Tetragonal Ag2CdPbS4 from first principles

Ag2CdPbS4 was built from Cu2CdSnS4 (I-42m) by replacing Cu by Ag, then replacing Sn by Pb.

How was it computed?
r2SCAN: meta-GGA DFT (our DFT code), gave the structure
HSE06: hybrid DFT (VASP), relaxed for itself
PBEsol: plane-wave DFT (our DFT code), relaxed for itself

Computing times, on virtual CPUs of a shared AMD EPYC server
Method | k-points | One run
r2SCAN (our DFT code) | 7×7×7 | 88 s on 1 CPU
r2SCAN (VASP) | 7×7×7 | not given
PBEsol (our DFT code) | 7×7×7 | 56 s on 1 CPU
MN15-L (VASP) | 7×7×7 | not given
r2SCAN+SOC (our DFT code) | 7×7×7 | 1.9 min on 2 CPUs
B1WC (VASP) | 4×4×4 | not given
HSE06 (VASP) | 3×3×3 | not given
One run is the wall time to compute the 8-atom cell from scratch, at fixed geometry with those k-points, plus any analysis of its bands, orbitals and charges, which differs between methods. Semilocal runs correct the energies, forces and stresses of HSE06 (VASP) for a coarse k-mesh, and a single run's time leaves them out.

Spin-orbit coupling is left out of the properties listed below, though the crystal holds Pb. The formation energy's elemental references include the S8 molecule. The HSE06 k-mesh is coarse, which can put its gap about 0.1 eV off.

What does the calculation predict?
Property | Method and value
Band gap (eV) | r2SCAN gives 0.00, HSE06 gives 0.60, PBEsol gives 0.00
Formation energy (eV/atom) | r2SCAN gives −0.347, HSE06 gives −0.292, PBEsol gives −0.231
Volume per atom (Å³) | r2SCAN gives 25.35, HSE06 gives 25.50, PBEsol gives 24.52
Bulk modulus (GPa) | PBEsol gives 59

It has no band gap in r2SCAN.

What is known of its stability?
At 0 K, r2SCAN finds no imaginary vibration at the zone centre.

Where are the atoms?
The crystal is tetragonal (I-42m). Its primitive cell in JSON:
{"lattice_angstrom": [[-2.9111, 2.9111, 5.9831], [2.9111, -2.9111, 5.9831], [2.9111, 2.9111, -5.9831]], "species": ["S", "S", "S", "S", "Ag", "Ag", "Cd", "Pb"], "fractional": [[0.1249, 0.6228, 0.0], [0.3772, 0.3772, 0.5021], [0.6228, 0.1249, 0.0], [0.8751, 0.8751, 0.4979], [0.25, 0.75, 0.5], [0.75, 0.25, 0.5], [0.0, 0.0, 0.0], [0.5, 0.5, 0.0]]}